Relaxed structures: GaAlNP

In GaAlNP, every P atom was replaced by As or Sb. Each began in the structure of GaAlNP, and the atoms and the lattice relaxed within its symmetry.

GaAlNAs (R3m), unstable to distortion according to a learned potential, relaxed in PBE (doubtful):
{"group": "R3m", "cell": {"a": 3.03, "c": 24.492}, "sites": [["Al", "3a", 0, 0, 0.5758], ["As", "3a", 0, 0, 0.0191], ["Ga", "3a", 0, 0, 0.4679], ["N", "3a", 0, 0, 0.9373]]}

GaAlNAs (R3m), held on the lattice of GaAlNP, relaxed in PBE:
{"group": "R3m", "cell": {"a": 3.476, "c": 17.977}, "sites": [["Al", "3a", 0, 0, 0.4218], ["As", "3a", 0, 0, 0.9565], ["Ga", "3a", 0, 0, 0.5559], ["N", "3a", 0, 0, 0.0658]]}
